Computed properties of Mo3Co (Cmmm)

This crystal was modelled from Fe3Co (Cmmm; itself made from Fe by substitution) by replacing Fe by Mo.

Structure relaxed by LDA in the program VASP. Relaxed separately: the machine-learned potential SevenNet-l3i5.

Computing times, on virtual CPUs of a shared server
Method | k-points | One run
LDA (VASP) | 16×16×5 | 2.8 min on 1 CPU
TPSS (VASP) | 16×16×5 | 3 min on 6 CPUs
SevenNet-l3i5 | n/a | under 1 s on 1 CPU
One run is the wall time to compute the 4-atom cell from scratch, at fixed geometry with those k-points, plus any analysis of its bands, orbitals and charges, which differs between methods.

The density of states is a broadened average over interpolated bands, and can be 20% or more from the value at the Fermi level itself. The properties listed below are for a state with no moment on Co. The Fermi velocity is from interpolated bands, which at times puts it 10 to 20% too low.

Property | LDA | SevenNet-l3i5
Formation energy (eV/atom) | 0.036 | 0.049
Volume per atom (Å³) | 13.76 | 14.66
Bulk modulus (GPa) | n/a | 256
Density of states at E_F (states/eV per atom) | 0.71 | n/a
Mean Fermi velocity (10⁵ m/s) | 4.4 | n/a

It has no band gap in LDA, and the states at the Fermi level are mainly Mo d and Co d.

At 0 K, SevenNet-l3i5 finds no imaginary vibration in a supercell of 64 atoms. In LDA it is unstable against its elements.

The crystal is orthorhombic (Cmmm). Its primitive cell in POSCAR format:
Mo3Co
1.0
0 1.6261 -2.069
0 1.6261 2.069
8.1816 0 0
Mo Co
3 1
Direct
0 0 0
0.5 0.5 0.7253
0.5 0.5 0.2747
0 0 0.5